Relaxed structures: VIr2Al8

Films of VIr2Al8 with (001) faces were cut to different thicknesses. Each has the bulk's composition, and bare surfaces. Indices refer to the conventional cell of the ordered crystal (Immm). The in-plane lattice was held at the bulk's, and all atoms relaxed.

VIr2Al8 (Immm), relaxed in PBEsol:
{"group": "Immm", "cell": {"a": 3.959, "b": 7.454, "c": 11.099}, "sites": [["Al", "4h", 0, 0.1894, 0.5], ["Al", "4j", 0, 0.5, 0.3485], ["Al", "8l", 0, 0.2768, 0.1581], ["Ir", "4i", 0, 0, 0.2997], ["V", "2a", 0, 0, 0]]}

VIr2Al8 (Immm), relaxed in r2SCAN+SOC:
{"group": "Immm", "cell": {"a": 3.964, "b": 7.447, "c": 11.117}, "sites": [["Al", "4h", 0, 0.1901, 0.5], ["Al", "4j", 0, 0.5, 0.3479], ["Al", "8l", 0, 0.2767, 0.1584], ["Ir", "4i", 0, 0, 0.3], ["V", "2a", 0, 0, 0]]}

The (001) surface of VIr2Al8 (Immm), 5.5 Å film, relaxed in r2SCAN:
11
Lattice="3.9632 0 0 0 7.4591 0 0 0 17.4467" pbc="T T F"
Ir 0 0 6.718
Al 1.982 1.552 6.905
Al 1.982 5.907 6.905
Al 0 3.73 7.06
Al 0 1.447 8.723
V 1.982 3.73 8.723
Al 0 6.012 8.723
Al 0 3.73 10.387
Al 1.982 1.552 10.542
Al 1.982 5.907 10.542
Ir 0 0 10.729

The (001) surface of VIr2Al8 (Immm), 5.5 Å film, relaxed in PBEsol:
11
Lattice="3.9591 0 0 0 7.4541 0 0 0 17.4467" pbc="T T F"
Ir 0 0 6.723
Al 1.98 1.551 6.899
Al 1.98 5.903 6.899
Al 0 3.727 7.052
Al 0 1.448 8.723
V 1.98 3.727 8.723
Al 0 6.007 8.723
Al 0 3.727 10.394
Al 1.98 1.551 10.548
Al 1.98 5.903 10.548
Ir 0 0 10.724

The (001) surface of VIr2Al8 (Immm), 5.5 Å film, relaxed in r2SCAN+SOC:
11
Lattice="3.9644 0 0 0 7.4475 0 0 0 17.4467" pbc="T T F"
Ir 0 0 6.711
Al 1.982 1.545 6.905
Al 1.982 5.902 6.905
Al 0 3.724 7.059
Al 0 1.443 8.723
V 1.982 3.724 8.723
Al 0 6.004 8.723
Al 0 3.724 10.387
Al 1.982 1.545 10.542
Al 1.982 5.902 10.542
Ir 0 0 10.735

The (001) surface of VIr2Al8 (Immm), 11.1 Å film, relaxed in r2SCAN:
22
Lattice="3.9632 0 0 0 7.4591 0 0 0 22.9965" pbc="T T F"
Ir 0 0 6.715
Al 1.982 1.525 6.862
Al 1.982 5.934 6.862
Al 0 3.73 7.033
Al 0 1.42 8.719
V 1.982 3.73 8.681
Al 0 6.039 8.719
Al 0 3.73 10.365
Al 1.982 1.655 10.476
Al 1.982 5.804 10.476
Ir 0 0 10.996
Ir 1.982 3.73 12
Al 0 2.075 12.52
Al 0 5.384 12.52
Al 1.982 0 12.631
V 0 0 14.315
Al 1.982 2.309 14.277
Al 1.982 5.15 14.277
Al 1.982 0 15.963
Al 0 2.205 16.134
Al 0 5.254 16.134
Ir 1.982 3.73 16.282

The (001) surface of VIr2Al8 (Immm), 11.1 Å film, relaxed in PBEsol:
22
Lattice="3.9591 0 0 0 7.4541 0 0 0 22.9965" pbc="T T F"
Ir 0 0 6.726
Al 1.98 1.529 6.86
Al 1.98 5.925 6.86
Al 0 3.727 7.029
Al 0 1.414 8.729
V 1.98 3.727 8.682
Al 0 6.04 8.729
Al 0 3.727 10.352
Al 1.98 1.648 10.474
Al 1.98 5.806 10.474
Ir 0 0 11.008
Ir 1.98 3.727 11.988
Al 0 2.079 12.522
Al 0 5.375 12.522
Al 1.98 0 12.644
V 0 0 14.314
Al 1.98 2.313 14.267
Al 1.98 5.141 14.267
Al 1.98 0 15.967
Al 0 2.198 16.137
Al 0 5.256 16.137
Ir 1.98 3.727 16.27

The (001) surface of VIr2Al8 (Immm), 11.1 Å film, relaxed in r2SCAN+SOC:
22
Lattice="3.9644 0 0 0 7.4475 0 0 0 22.9965" pbc="T T F"
Ir 0 0 6.713
Al 1.982 1.523 6.869
Al 1.982 5.925 6.869
Al 0 3.724 7.034
Al 0 1.418 8.72
V 1.982 3.724 8.68
Al 0 6.03 8.72
Al 0 3.724 10.365
Al 1.982 1.65 10.477
Al 1.982 5.797 10.477
Ir 0 0 10.998
Ir 1.982 3.724 11.999
Al 0 2.073 12.52
Al 0 5.374 12.52
Al 1.982 0 12.632
V 0 0 14.316
Al 1.982 2.306 14.276
Al 1.982 5.141 14.276
Al 1.982 0 15.963
Al 0 2.201 16.128
Al 0 5.246 16.128
Ir 1.982 3.724 16.283

The (001) surface of VIr2Al8 (Immm), 16.6 Å film, relaxed in r2SCAN:
33
Lattice="3.9632 0 0 0 7.4591 0 0 0 28.5462" pbc="T T F"
Ir 0 0 6.705
Al 1.982 1.52 6.842
Al 1.982 5.939 6.842
Al 0 3.73 7.026
Al 0 1.423 8.705
V 1.982 3.73 8.683
Al 0 6.036 8.705
Al 0 3.73 10.363
Al 1.982 1.664 10.457
Al 1.982 5.795 10.457
Ir 0 0 10.966
Ir 1.982 3.73 12.03
Al 0 2.067 12.501
Al 0 5.393 12.501
Al 1.982 0 12.586
V 0 0 14.273
Al 1.982 2.316 14.273
Al 1.982 5.143 14.273
Al 1.982 0 15.96
Al 0 2.067 16.045
Al 0 5.393 16.045
Ir 1.982 3.73 16.516
Ir 0 0 17.58
Al 1.982 1.664 18.089
Al 1.982 5.795 18.089
Al 0 3.73 18.183
Al 0 1.423 19.841
Al 0 6.036 19.841
V 1.982 3.73 19.863
Al 0 3.73 21.52
Al 1.982 1.52 21.704
Al 1.982 5.939 21.704
Ir 0 0 21.841

The (001) surface of VIr2Al8 (Immm), 16.6 Å film, relaxed in PBEsol:
33
Lattice="3.9591 0 0 0 7.4541 0 0 0 28.5462" pbc="T T F"
Ir 0 0 6.718
Al 1.98 1.525 6.84
Al 1.98 5.929 6.84
Al 0 3.727 7.023
Al 0 1.417 8.716
V 1.98 3.727 8.69
Al 0 6.037 8.716
Al 0 3.727 10.357
Al 1.98 1.659 10.457
Al 1.98 5.795 10.457
Ir 0 0 10.978
Ir 1.98 3.727 12.027
Al 0 2.07 12.508
Al 0 5.384 12.508
Al 1.98 0 12.596
V 0 0 14.273
Al 1.98 2.321 14.273
Al 1.98 5.133 14.273
Al 1.98 0 15.95
Al 0 2.07 16.039
Al 0 5.384 16.039
Ir 1.98 3.727 16.519
Ir 0 0 17.568
Al 1.98 1.659 18.089
Al 1.98 5.795 18.089
Al 0 3.727 18.19
Al 0 1.417 19.83
Al 0 6.037 19.83
V 1.98 3.727 19.856
Al 0 3.727 21.523
Al 1.98 1.525 21.707
Al 1.98 5.929 21.707
Ir 0 0 21.829

The (001) surface of VIr2Al8 (Immm), 16.6 Å film, relaxed in r2SCAN+SOC:
33
Lattice="3.9644 0 0 0 7.4475 0 0 0 28.5462" pbc="T T F"
Ir 0 0 6.703
Al 1.982 1.52 6.851
Al 1.982 5.927 6.851
Al 0 3.724 7.027
Al 0 1.421 8.707
V 1.982 3.724 8.681
Al 0 6.027 8.707
Al 0 3.724 10.364
Al 1.982 1.659 10.459
Al 1.982 5.788 10.459
Ir 0 0 10.967
Ir 1.982 3.724 12.03
Al 0 2.066 12.502
Al 0 5.382 12.502
Al 1.982 0 12.587
V 0 0 14.273
Al 1.982 2.313 14.273
Al 1.982 5.135 14.273
Al 1.982 0 15.959
Al 0 2.066 16.044
Al 0 5.382 16.044
Ir 1.982 3.724 16.517
Ir 0 0 17.579
Al 1.982 1.659 18.087
Al 1.982 5.788 18.087
Al 0 3.724 18.182
Al 0 1.421 19.839
Al 0 6.027 19.839
V 1.982 3.724 19.865
Al 0 3.724 21.519
Al 1.982 1.52 21.695
Al 1.982 5.927 21.695
Ir 0 0 21.843
